Computed properties of Ba3W2O8 (R-3m)

This crystal was built from Ba3Cr2O8 (R-3m) by replacing Cr by W.

How was it computed?
The geometry is from PBE (GPAW, 800 eV cutoff) under symmetry constraints. Values from the machine-learned potential SevenNet-l3i5 follow a separate relaxation.

Computing times, on virtual CPUs of a shared server
Method | k-points | One run
PBE (GPAW) | 7×7×7 | 4.8 min on 8 CPUs
r2SCAN (VASP) | 7×7×7 | not given
SevenNet-l3i5 | n/a | under 1 s on 1 CPU
One run is the wall time to compute the 13-atom cell from scratch, at fixed geometry with those k-points, plus any analysis of its bands, orbitals and charges, which differs between methods.

A machine-learned potential finds that this structure, once disturbed, distorts and gains at least 46 meV per atom. The density of states is a broadened average over interpolated bands, and can be 20% or more from the value at the Fermi level itself. The orbitals' densities at the program's own Fermi level add up to more than the PBE density of states. Two such values in three are over 10% too low, and some by half.

Where are the atoms?
The crystal is trigonal (R-3m). Its primitive cell in fractional coordinates:
a, b, c = 6.096, 6.096, 8.03 Å; α, β, γ = 90°, 112.31°, 120°
O 0.3595 0.6797 0.0392
O 0.6405 0.3203 0.9608
O 0.0326 0.7622 0.303
O 0.0326 0.2704 0.303
O 0.5408 0.2704 0.303
O 0.9674 0.7296 0.697
O 0.9674 0.2378 0.697
O 0.4592 0.7296 0.697
W 0.1916 0.5958 0.7875
W 0.8084 0.4042 0.2125
Ba 0.6005 0.8003 0.4008
Ba 0.3995 0.1997 0.5992
Ba 0 0 0

What does the calculation predict?
Property | Method and value
Formation energy (eV/atom) | PBE gives −2.395
Volume per atom (Å³) | PBE gives 17.87, SevenNet-l3i5 gives 17.80
Density of states within 0.4 eV of E_F (states/eV per atom) | PBE gives 0.60

It has no band gap in PBE, and the states at the Fermi level are mainly W d and O p.

What is known of its stability?
At 0 K, SevenNet-l3i5 finds it unstable, with imaginary vibration at the zone centre (down to 173i cm⁻¹).